Relaxed structures: BaSrAgSb

One point defect at a time was put into BaSrAgSb: Ag-on-Sr antisite; Sr-on-Sb antisite; Ba vacancy. The perfect cell has 32 atoms. Its lattice was held, and the atoms relaxed.

BaSrAgSb (F-43m), relaxed in r2SCAN+D3(BJ)-ATM:
{"group": "F-43m", "cell": {"a": 8.088}, "sites": [["Ag", "4d", 0.25, 0.25, 0.75], ["Ba", "4a", 0, 0, 0], ["Sb", "4c", 0.25, 0.25, 0.25], ["Sr", "4b", 0, 0, 0.5]]}

A neutral Ag-on-Sr antisite in BaSrAgSb (F-43m), 32-atom cell, relaxed in r2SCAN:
32
Lattice="0 8.1405 8.1405 8.1405 0 8.1405 8.1405 8.1405 0" pbc="T T T"
Ba 8.14 8.14 0.193
Sb 2.146 2.145 2.064
Sb 5.995 5.995 2.064
Ag 4.07 4.07 2.993
Ba 4.091 0.161 4.131
Ba 7.979 4.049 4.131
Ba 0.161 4.091 4.131
Ba 4.049 7.979 4.131
Sr 8.14 8.14 4.096
Sb 10.132 6.149 6.073
Sb 6.149 10.132 6.073
Sb 6.227 1.913 6.216
Sb 1.913 6.227 6.216
Ag 6.248 6.248 6.239
Ag 10.033 10.033 6.239
Ba 4.07 4.07 7.844
Sr 8.139 4.088 8.186
Sr 4.088 8.139 8.186
Sr 12.193 8.142 8.186
Sr 8.142 12.193 8.186
Ba 8.14 8.14 8.262
Sb 6.041 6.041 10.216
Ag 10.262 6.018 10.16
Sb 10.24 10.24 10.216
Ag 14.192 10.229 10.233
Ag 6.019 10.262 10.16
Ag 10.229 14.192 10.233
Sr 8.14 8.14 12.19
Sr 12.211 12.211 12.192
Ag 10.093 10.092 14.241
Ag 14.329 14.329 14.241
Ba 12.211 12.211 16.046

A neutral Ag-on-Sr antisite in BaSrAgSb (F-43m), 32-atom cell, relaxed in PBEsol:
32
Lattice="0 7.9995 7.9995 7.9995 0 7.9995 7.9995 7.9995 0" pbc="T T T"
Ba 8 7.999 0.196
Sb 2.115 2.115 2.038
Sb 5.885 5.884 2.038
Ag 4 4 3.028
Sr 8 7.999 4.001
Ba 4.018 0.143 4.054
Ba 0.143 4.018 4.054
Ba 7.856 3.982 4.054
Ba 3.982 7.856 4.054
Sb 9.952 6.047 5.971
Sb 6.047 9.952 5.971
Sb 6.115 1.884 6.084
Sb 1.884 6.115 6.084
Ag 6.152 6.152 6.121
Ag 9.847 9.847 6.121
Ba 4 4 7.698
Sr 8 4.017 8.039
Sr 4.017 7.999 8.039
Sr 11.982 7.999 8.039
Sr 7.999 11.981 8.039
Ba 8 7.999 8.123
Sb 5.926 5.926 10.033
Ag 10.093 5.906 9.99
Ag 5.906 10.093 9.99
Sb 10.073 10.072 10.033
Ag 13.92 10.079 10.04
Ag 10.079 13.919 10.04
Sr 8 7.999 11.953
Sr 11.999 11.999 12.015
Ag 9.898 9.897 14.006
Ag 14.101 14.101 14.006
Ba 11.999 11.999 15.797

A neutral Ag-on-Sr antisite in BaSrAgSb (F-43m), 32-atom cell, relaxed in r2SCAN+D3(BJ)-ATM:
32
Lattice="0 8.0875 8.0875 8.0875 0 8.0875 8.0875 8.0875 0" pbc="T T T"
Ba 8.088 8.087 0.19
Sb 2.13 2.13 2.056
Sb 5.958 5.957 2.056
Ag 4.044 4.044 3.03
Ba 4.064 0.149 4.101
Ba 7.938 4.023 4.101
Ba 0.149 4.064 4.101
Ba 4.024 7.938 4.101
Sr 8.088 8.087 4.058
Sb 10.068 6.107 6.035
Sb 6.107 10.067 6.035
Sb 6.182 1.906 6.163
Sb 1.906 6.181 6.163
Ag 6.198 6.198 6.179
Ag 9.977 9.977 6.179
Ba 4.044 4.044 7.795
Sr 8.086 4.062 8.13
Sr 4.063 8.086 8.13
Sr 12.112 8.088 8.13
Sr 8.089 12.112 8.13
Ba 8.088 8.087 8.202
Sb 5.999 5.999 10.148
Ag 10.196 5.979 10.102
Ag 5.979 10.195 10.102
Sb 10.176 10.176 10.148
Ag 14.091 10.171 10.161
Ag 10.171 14.091 10.161
Sr 8.088 8.087 12.098
Sr 12.131 12.131 12.13
Ag 10.025 10.025 14.153
Ag 14.237 14.237 14.153
Ba 12.131 12.131 15.962

A neutral Sr-on-Sb antisite in BaSrAgSb (F-43m), 32-atom cell, relaxed in r2SCAN:
{"group": "F-43m", "cell": {"a": 16.281}, "sites": [["Ag", "4c", 0.25, 0.25, 0.25], ["Ag", "4d", 0.25, 0.25, 0.75], ["Ag", "24f", 0, 0, 0.2192], ["Ba", "16e", 0.1233, 0.1233, 0.6233], ["Ba", "16e", 0.1317, 0.1317, 0.1317], ["Sb", "4b", 0, 0, 0.5], ["Sb", "24g", 0.0002, 0.25, 0.75], ["Sr", "4a", 0, 0, 0], ["Sr", "16e", 0.124, 0.124, 0.376], ["Sr", "16e", 0.1344, 0.1344, 0.8656]]}

A neutral Sr-on-Sb antisite in BaSrAgSb (F-43m), 32-atom cell, relaxed in PBEsol:
{"group": "F-43m", "cell": {"a": 15.999}, "sites": [["Ag", "4c", 0.25, 0.25, 0.25], ["Ag", "4d", 0.25, 0.25, 0.75], ["Ag", "24f", 0, 0, 0.2231], ["Ba", "16e", 0.1235, 0.1235, 0.6235], ["Ba", "16e", 0.1316, 0.1316, 0.1316], ["Sb", "4b", 0, 0, 0.5], ["Sb", "24g", 0.0001, 0.25, 0.75], ["Sr", "4a", 0, 0, 0], ["Sr", "16e", 0.1241, 0.1241, 0.3759], ["Sr", "16e", 0.1341, 0.1341, 0.8659]]}

A neutral Sr-on-Sb antisite in BaSrAgSb (F-43m), 32-atom cell, relaxed in r2SCAN+D3(BJ)-ATM:
{"group": "F-43m", "cell": {"a": 16.175}, "sites": [["Ag", "4c", 0.25, 0.25, 0.25], ["Ag", "4d", 0.25, 0.25, 0.75], ["Ag", "24f", 0, 0, 0.2206], ["Ba", "16e", 0.1233, 0.1233, 0.6233], ["Ba", "16e", 0.1316, 0.1316, 0.1316], ["Sb", "4b", 0, 0, 0.5], ["Sb", "24g", 0.0001, 0.25, 0.75], ["Sr", "4a", 0, 0, 0], ["Sr", "16e", 0.1239, 0.1239, 0.3761], ["Sr", "16e", 0.1343, 0.1343, 0.8657]]}

A neutral Ba vacancy in BaSrAgSb (F-43m), 32-atom cell, relaxed in r2SCAN:
{"group": "F-43m", "cell": {"a": 16.281}, "sites": [["Ag", "16e", 0.1248, 0.1248, 0.6248], ["Ag", "16e", 0.1281, 0.1281, 0.1281], ["Ba", "4b", 0, 0, 0.5], ["Ba", "24g", 0.0002, 0.25, 0.25], ["Sb", "16e", 0.1237, 0.1237, 0.3763], ["Sb", "16e", 0.1261, 0.1261, 0.8739], ["Sr", "4c", 0.25, 0.25, 0.25], ["Sr", "4d", 0.25, 0.25, 0.75], ["Sr", "24f", 0, 0, 0.2349]]}

A neutral Ba vacancy in BaSrAgSb (F-43m), 32-atom cell, relaxed in PBEsol:
{"group": "F-43m", "cell": {"a": 15.999}, "sites": [["Ag", "16e", 0.1248, 0.1248, 0.6248], ["Ag", "16e", 0.1276, 0.1276, 0.1276], ["Ba", "4b", 0, 0, 0.5], ["Ba", "24g", 0, 0.25, 0.25], ["Sb", "16e", 0.1238, 0.1238, 0.3762], ["Sb", "16e", 0.1254, 0.1254, 0.8746], ["Sr", "4c", 0.25, 0.25, 0.25], ["Sr", "4d", 0.25, 0.25, 0.75], ["Sr", "24f", 0, 0, 0.2373]]}

A neutral Ba vacancy in BaSrAgSb (F-43m), 32-atom cell, relaxed in r2SCAN+D3(BJ)-ATM:
{"group": "F-43m", "cell": {"a": 16.175}, "sites": [["Ag", "16e", 0.1249, 0.1249, 0.6249], ["Ag", "16e", 0.1267, 0.1267, 0.1267], ["Ba", "4b", 0, 0, 0.5], ["Ba", "24g", 0.0003, 0.25, 0.25], ["Sb", "16e", 0.1236, 0.1236, 0.3764], ["Sb", "16e", 0.1254, 0.1254, 0.8746], ["Sr", "4c", 0.25, 0.25, 0.25], ["Sr", "4d", 0.25, 0.25, 0.75], ["Sr", "24f", 0, 0, 0.2362]]}
